Relaxed structures: NbRu2Al

A uniaxial stress strained NbRu2Al along [111]. Positive strain is tensile. The atoms and the rest of the lattice relaxed, so that the only stress is the imposed one.

NbRu2Al (Fm-3m), +0.5% uniaxial strain along [111], relaxed in r2SCAN (our DFT code):
{"group": "R-3m", "cell": {"a": 4.346, "c": 10.713}, "sites": [["Al", "3b", 0, 0, 0.5], ["Nb", "3a", 0, 0, 0], ["Ru", "6c", 0, 0, 0.25]]}

NbRu2Al (Fm-3m), +0.5% uniaxial strain along [111], relaxed in PBEsol (our DFT code):
{"group": "R-3m", "cell": {"a": 4.325, "c": 10.662}, "sites": [["Al", "3b", 0, 0, 0.5], ["Nb", "3a", 0, 0, 0], ["Ru", "6c", 0, 0, 0.25]]}

NbRu2Al (Fm-3m), +0.5% uniaxial strain along [111], relaxed in AM05 (VASP):
{"group": "R-3m", "cell": {"a": 4.327, "c": 10.667}, "sites": [["Al", "3b", 0, 0, 0.5], ["Nb", "3a", 0, 0, 0], ["Ru", "6c", 0, 0, 0.2499]]}

NbRu2Al (Fm-3m), +0.5% uniaxial strain along [111], relaxed in MS1 (VASP):
{"group": "R-3m", "cell": {"a": 4.341, "c": 10.701}, "sites": [["Al", "3b", 0, 0, 0.5], ["Nb", "3a", 0, 0, 0], ["Ru", "6c", 0, 0, 0.2499]]}

NbRu2Al (Fm-3m), +0.5% uniaxial strain along [111], relaxed in r2SCAN+rVV10 (VASP):
{"group": "R-3m", "cell": {"a": 4.339, "c": 10.695}, "sites": [["Al", "3b", 0, 0, 0.5], ["Nb", "3a", 0, 0, 0], ["Ru", "6c", 0, 0, 0.2499]]}

NbRu2Al (Fm-3m), +0.5% uniaxial strain along [111], relaxed in HSE06 (our DFT code):
{"group": "R-3m", "cell": {"a": 4.326, "c": 10.662}, "sites": [["Al", "3b", 0, 0, 0.5], ["Nb", "3a", 0, 0, 0], ["Ru", "6c", 0, 0, 0.2499]]}

NbRu2Al (Fm-3m), +1% uniaxial strain along [111], relaxed in r2SCAN (our DFT code):
{"group": "R-3m", "cell": {"a": 4.34, "c": 10.766}, "sites": [["Al", "3b", 0, 0, 0.5], ["Nb", "3a", 0, 0, 0], ["Ru", "6c", 0, 0, 0.2499]]}

NbRu2Al (Fm-3m), +1% uniaxial strain along [111], relaxed in PBEsol (our DFT code):
{"group": "R-3m", "cell": {"a": 4.318, "c": 10.715}, "sites": [["Al", "3b", 0, 0, 0.5], ["Nb", "3a", 0, 0, 0], ["Ru", "6c", 0, 0, 0.2499]]}

NbRu2Al (Fm-3m), +1% uniaxial strain along [111], relaxed in AM05 (VASP):
{"group": "R-3m", "cell": {"a": 4.32, "c": 10.72}, "sites": [["Al", "3b", 0, 0, 0.5], ["Nb", "3a", 0, 0, 0], ["Ru", "6c", 0, 0, 0.2499]]}

NbRu2Al (Fm-3m), +1% uniaxial strain along [111], relaxed in MS1 (VASP):
{"group": "R-3m", "cell": {"a": 4.335, "c": 10.754}, "sites": [["Al", "3b", 0, 0, 0.5], ["Nb", "3a", 0, 0, 0], ["Ru", "6c", 0, 0, 0.2499]]}

NbRu2Al (Fm-3m), +1% uniaxial strain along [111], relaxed in r2SCAN+rVV10 (VASP):
{"group": "R-3m", "cell": {"a": 4.333, "c": 10.748}, "sites": [["Al", "3b", 0, 0, 0.5], ["Nb", "3a", 0, 0, 0], ["Ru", "6c", 0, 0, 0.2499]]}

NbRu2Al (Fm-3m), +1% uniaxial strain along [111], relaxed in HSE06 (our DFT code):
{"group": "R-3m", "cell": {"a": 4.32, "c": 10.715}, "sites": [["Al", "3b", 0, 0, 0.5], ["Nb", "3a", 0, 0, 0], ["Ru", "6c", 0, 0, 0.2499]]}

NbRu2Al (Fm-3m), +1.5% uniaxial strain along [111], relaxed in r2SCAN (our DFT code):
{"group": "R-3m", "cell": {"a": 4.334, "c": 10.819}, "sites": [["Al", "3b", 0, 0, 0.5], ["Nb", "3a", 0, 0, 0], ["Ru", "6c", 0, 0, 0.2499]]}

NbRu2Al (Fm-3m), +1.5% uniaxial strain along [111], relaxed in PBEsol (our DFT code):
{"group": "R-3m", "cell": {"a": 4.312, "c": 10.768}, "sites": [["Al", "3b", 0, 0, 0.5], ["Nb", "3a", 0, 0, 0], ["Ru", "6c", 0, 0, 0.2499]]}

NbRu2Al (Fm-3m), +1.5% uniaxial strain along [111], relaxed in AM05 (VASP):
{"group": "R-3m", "cell": {"a": 4.314, "c": 10.773}, "sites": [["Al", "3b", 0, 0, 0.5], ["Nb", "3a", 0, 0, 0], ["Ru", "6c", 0, 0, 0.2498]]}

NbRu2Al (Fm-3m), +1.5% uniaxial strain along [111], relaxed in MS1 (VASP):
{"group": "R-3m", "cell": {"a": 4.33, "c": 10.807}, "sites": [["Al", "3b", 0, 0, 0.5], ["Nb", "3a", 0, 0, 0], ["Ru", "6c", 0, 0, 0.2498]]}

NbRu2Al (Fm-3m), +1.5% uniaxial strain along [111], relaxed in r2SCAN+rVV10 (VASP):
{"group": "R-3m", "cell": {"a": 4.327, "c": 10.801}, "sites": [["Al", "3b", 0, 0, 0.5], ["Nb", "3a", 0, 0, 0], ["Ru", "6c", 0, 0, 0.2498]]}

NbRu2Al (Fm-3m), +1.5% uniaxial strain along [111], relaxed in HSE06 (our DFT code):
{"group": "R-3m", "cell": {"a": 4.315, "c": 10.768}, "sites": [["Al", "3b", 0, 0, 0.5], ["Nb", "3a", 0, 0, 0], ["Ru", "6c", 0, 0, 0.2499]]}

NbRu2Al (Fm-3m), +1.5% uniaxial strain along [111], relaxed in HISS (our DFT code):
{"group": "R-3m", "cell": {"a": 4.303, "c": 10.737}, "sites": [["Al", "3b", 0, 0, 0.5], ["Nb", "3a", 0, 0, 0], ["Ru", "6c", 0, 0, 0.2499]]}

NbRu2Al (Fm-3m), +1.5% uniaxial strain along [111], relaxed in optB88-vdW (CP2K):
{"group": "R-3m", "cell": {"a": 4.368, "c": 10.909}, "sites": [["Al", "3b", 0, 0, 0.5], ["Nb", "3a", 0, 0, 0], ["Ru", "6c", 0, 0, 0.2498]]}

NbRu2Al (Fm-3m), +1.5% uniaxial strain along [111], other dimensions held, relaxed in r2SCAN (our DFT code):
{"group": "R-3m", "cell": {"a": 4.352, "c": 10.819}, "sites": [["Al", "3b", 0, 0, 0.5], ["Nb", "3a", 0, 0, 0], ["Ru", "6c", 0, 0, 0.2499]]}

NbRu2Al (Fm-3m), +1.5% uniaxial strain along [111], other dimensions held, relaxed in PBEsol (our DFT code):
{"group": "R-3m", "cell": {"a": 4.331, "c": 10.768}, "sites": [["Al", "3b", 0, 0, 0.5], ["Nb", "3a", 0, 0, 0], ["Ru", "6c", 0, 0, 0.2499]]}

NbRu2Al (Fm-3m), +1.5% uniaxial strain along [111], other dimensions held, relaxed in AM05 (VASP):
{"group": "R-3m", "cell": {"a": 4.333, "c": 10.773}, "sites": [["Al", "3b", 0, 0, 0.5], ["Nb", "3a", 0, 0, 0], ["Ru", "6c", 0, 0, 0.2499]]}

NbRu2Al (Fm-3m), +1.5% uniaxial strain along [111], other dimensions held, relaxed in MS1 (VASP):
{"group": "R-3m", "cell": {"a": 4.347, "c": 10.807}, "sites": [["Al", "3b", 0, 0, 0.5], ["Nb", "3a", 0, 0, 0], ["Ru", "6c", 0, 0, 0.2499]]}

NbRu2Al (Fm-3m), +1.5% uniaxial strain along [111], other dimensions held, relaxed in r2SCAN+rVV10 (VASP):
{"group": "R-3m", "cell": {"a": 4.344, "c": 10.801}, "sites": [["Al", "3b", 0, 0, 0.5], ["Nb", "3a", 0, 0, 0], ["Ru", "6c", 0, 0, 0.2499]]}

NbRu2Al (Fm-3m), +1.5% uniaxial strain along [111], other dimensions held, relaxed in HSE06 (our DFT code):
{"group": "R-3m", "cell": {"a": 4.331, "c": 10.768}, "sites": [["Al", "3b", 0, 0, 0.5], ["Nb", "3a", 0, 0, 0], ["Ru", "6c", 0, 0, 0.2499]]}
